Relaxed structures: YbOs2

In YbOs2, one Yb atom in 12 was replaced by Ca or Lu. All runs used one cell of 36 atoms, in which the atoms and the lattice relaxed.

YbOs2 (P63/mmc), relaxed in TM (VASP):
{"group": "P6_3/mmc", "cell": {"a": 5.245, "c": 8.567}, "sites": [["Os", "2a", 0, 0, 0], ["Os", "6h", 0.1725, 0.3449, 0.75], ["Yb", "4f", "1/3", "2/3", 0.0656]]}

Ca substituting for Yb in YbOs2 (P63/mmc), 1 in 12, relaxed in r2SCAN (our DFT code):
{"group": "P31m", "cell": {"a": 9.131, "c": 8.697}, "sites": [["Ca", "1a", 0, 0, 0.9354], ["Os", "3c", 0, 0.1606, 0.2523], ["Os", "3c", 0, 0.333, 0.4999], ["Os", "3c", 0, 0.3378, 0.9997], ["Os", "3c", 0, 0.505, 0.7501], ["Os", "6d", 0.161, 0.8263, 0.7492], ["Os", "6d", 0.1724, 0.5059, 0.2494], ["Yb", "1a", 0, 0, 0.5696], ["Yb", "2b", "1/3", "2/3", 0.5659], ["Yb", "2b", "1/3", "2/3", 0.9335], ["Yb", "3c", 0, 0.6662, 0.4335], ["Yb", "3c", 0, 0.6691, 0.066]]}

Ca substituting for Yb in YbOs2 (P63/mmc), 1 in 12, relaxed in PBEsol (our DFT code):
{"group": "P31m", "cell": {"a": 9.089, "c": 8.626}, "sites": [["Ca", "1a", 0, 0, 0.0646], ["Os", "3c", 0, 0.495, 0.25], ["Os", "3c", 0, 0.6625, 0.0002], ["Os", "3c", 0, 0.667, 0.5001], ["Os", "3c", 0, 0.8391, 0.7479], ["Os", "6d", 0.1614, 0.3347, 0.2508], ["Os", "6d", 0.1722, 0.6666, 0.7505], ["Yb", "1a", 0, 0, 0.4308], ["Yb", "2b", "1/3", "2/3", 0.066], ["Yb", "2b", "1/3", "2/3", 0.4344], ["Yb", "3c", 0, 0.331, 0.9344], ["Yb", "3c", 0, 0.3337, 0.5662]]}

Ca substituting for Yb in YbOs2 (P63/mmc), 1 in 12, relaxed in TM (VASP):
{"group": "P31m", "cell": {"a": 9.092, "c": 8.573}, "sites": [["Ca", "1a", 0, 0, 0.066], ["Os", "3c", 0, 0.494, 0.2498], ["Os", "3c", 0, 0.6654, 0.9998], ["Os", "3c", 0, 0.6669, 0.5], ["Os", "3c", 0, 0.839, 0.7488], ["Os", "6d", 0.1615, 0.3345, 0.2505], ["Os", "6d", 0.1726, 0.6668, 0.7501], ["Yb", "1a", 0, 0, 0.4347], ["Yb", "2b", "1/3", "2/3", 0.0655], ["Yb", "2b", "1/3", "2/3", 0.4349], ["Yb", "3c", 0, 0.3336, 0.9341], ["Yb", "3c", 0, 0.3337, 0.5656]]}

Lu substituting for Yb in YbOs2 (P63/mmc), 1 in 12, relaxed in r2SCAN (our DFT code) (doubtful):
{"group": "P31m", "cell": {"a": 9.125, "c": 8.693}, "sites": [["Lu", "1a", 0, 0, 0.9332], ["Os", "3c", 0, 0.1608, 0.249], ["Os", "3c", 0, 0.3313, 0.9998], ["Os", "3c", 0, 0.3329, 0.5001], ["Os", "3c", 0, 0.5059, 0.7501], ["Os", "6d", 0.1602, 0.8275, 0.7503], ["Os", "6d", 0.1728, 0.5057, 0.2502], ["Yb", "1a", 0, 0, 0.5648], ["Yb", "2b", "1/3", "2/3", 0.5668], ["Yb", "2b", "1/3", "2/3", 0.9336], ["Yb", "3c", 0, 0.665, 0.0667], ["Yb", "3c", 0, 0.6665, 0.4336]]}

Lu substituting for Yb in YbOs2 (P63/mmc), 1 in 12, relaxed in PBEsol (our DFT code):
{"group": "P31m", "cell": {"a": 9.084, "c": 8.62}, "sites": [["Lu", "1a", 0, 0, 0.0665], ["Os", "3c", 0, 0.4944, 0.2499], ["Os", "3c", 0, 0.667, 0.4999], ["Os", "3c", 0, 0.6682, 0.0001], ["Os", "3c", 0, 0.839, 0.7507], ["Os", "6d", 0.1605, 0.3328, 0.2498], ["Os", "6d", 0.1726, 0.667, 0.7499], ["Yb", "1a", 0, 0, 0.4354], ["Yb", "2b", "1/3", "2/3", 0.066], ["Yb", "2b", "1/3", "2/3", 0.4337], ["Yb", "3c", 0, 0.3336, 0.566], ["Yb", "3c", 0, 0.3347, 0.9337]]}
